Hexagonal LiInPb from first principles

LiInPb was derived from PrAuSn (P63/mmc) by replacing Sn by Pb, then replacing Pr by Li, then replacing Au by In.

Method
PBE: plane-wave DFT (VASP), gave the structure
MACE-MPA-0: machine-learned potential, relaxed for itself

Computing times, on virtual CPUs of a shared server
Method | k-points | One run
PBE (VASP) | 8×8×6 | 2 min on 1 CPU
r2SCAN+D3(BJ) (VASP) | 8×8×6 | 2.5 min on 6 CPUs
MACE-MPA-0 | n/a | under 1 s on 1 CPU
One run is the wall time to compute the 6-atom cell from scratch, at fixed geometry with those k-points, plus any analysis of its bands, orbitals and charges, which differs between methods.

A machine-learned potential finds that this structure, once disturbed, distorts and gains at least 24 meV per atom. The density of states is a broadened average over interpolated bands, and can be 20% or more from the value at the Fermi level itself.

Structure
The crystal is hexagonal (P63/mmc). Its primitive cell in POSCAR format:
LiInPb
1.0
2.6612 0 4.6094
2.6612 0 -4.6094
0 6.4483 0
Pb Li In
2 2 2
Direct
0.6667 0.3333 0.75
0.3333 0.6667 0.25
0 0 0.5
0 0 0
0.6667 0.3333 0.25
0.3333 0.6667 0.75

Properties
Property | PBE | MACE-MPA-0
Formation energy (eV/atom) | −0.101 | −0.096
Volume per atom (Å³) | 26.37 | 26.26
Density of states at E_F (states/eV per atom) | 0.36 | n/a
Highest phonon at Γ (cm⁻¹) | n/a | 218

It has no band gap in PBE, and the states at the Fermi level are mainly Pb p and In p. With 11×11×8 k-points in place of 8×8×6, PBE gives a density of states at E_F of 0.41 states/eV per atom. Local-orbital vdW-DF2 in the program SIESTA disagrees on the volume per atom, giving 30.37 Å³.

Stability
At 0 K, local-orbital vdW-DF2 in the program SIESTA finds it unstable, with imaginary vibration at the zone centre (down to 35i cm⁻¹).